Orthorhombic MgOsO4 from first principles

The starting structure is a calculated one, made by putting other elements into a structure from the Materials Project or the Crystallography Open Database and relaxing it with the learned potential PET-OMat.

Our DFT code relaxed the cell in r2SCAN, with our DFT code's soft PAW datasets, plane waves to 500 eV, Gaussian smearing of 0.02 eV. That geometry also served for the hybrid HSE06 (our DFT code) and the hybrid HSE12+SOC (our DFT code). A copy was also relaxed with PBEsol (our DFT code).

Computing times, on virtual CPUs of a shared AMD EPYC server
Method | k-points | One run
r2SCAN (our DFT code) | 6×6×8 | 23 s on 1 CPU
r2SCAN (GPAW) | 6×6×8 | not given
PBEsol (our DFT code) | 6×6×8 | 14 s on 1 CPU
r2SCAN+D3(BJ) (our DFT code) | 6×6×8 | 14 s on 1 CPU
MS-B86bl (VASP) | 6×6×8 | not given
HSE06 (our DFT code) | 4×4×5 | 26 s on 1 CPU
HSE12+SOC (our DFT code) | 4×4×5 | 93 s on 2 CPUs
One run is the wall time to compute the 6-atom cell from scratch, at fixed geometry with those k-points, plus any analysis of its bands, orbitals and charges, which differs between methods. Semilocal runs correct the energies, forces and stresses of HSE06 (our DFT code) and HSE12+SOC (our DFT code) for a coarse k-mesh, and a single run's time leaves them out.

HSE12 is a refit of the screened hybrid HSE06, with more exact exchange. The HSE06 k-mesh is coarse, which can put its gap about 0.1 eV off.

The crystal is orthorhombic (Cmmm). Its primitive cell in fractional coordinates:
a, b, c = 4.554, 4.554, 3.132 Å; α, β, γ = 90°, 90°, 90.98°
O 0.2194 0.2194 0.5
O 0.7806 0.7806 0.5
O 0.6888 0.3112 0
O 0.3112 0.6888 0
Mg 0 0 0
Os 0.5 0.5 0.5

Mg has 6 O at 2.02 to 2.10 Å; Os has 6 O at 1.79 to 1.99 Å.

At 0 K, PBEsol finds it unstable, with imaginary vibration at the zone centre (down to 179i cm⁻¹).

Property | Method and value
Band gap (eV) | r2SCAN gives 0.45, HSE06 gives 1.72, PBEsol gives 0.12, HSE12+SOC gives 2.32
Formation energy (eV/atom) | r2SCAN gives −1.731, PBEsol gives −1.622
Volume per atom (Å³) | r2SCAN gives 10.83, PBEsol gives 10.84
Bulk modulus (GPa) | PBEsol gives 161
Harmonic-mean hole mass (m_e) | r2SCAN gives 1.39, HSE06 gives 1.37
Shear modulus (GPa) | PBEsol gives 78
Debye temperature from elasticity (K) | PBEsol gives 496

In r2SCAN the gap is nearly direct; the valence edge is mainly Os d and O p; the conduction edge is mainly Os d and O p.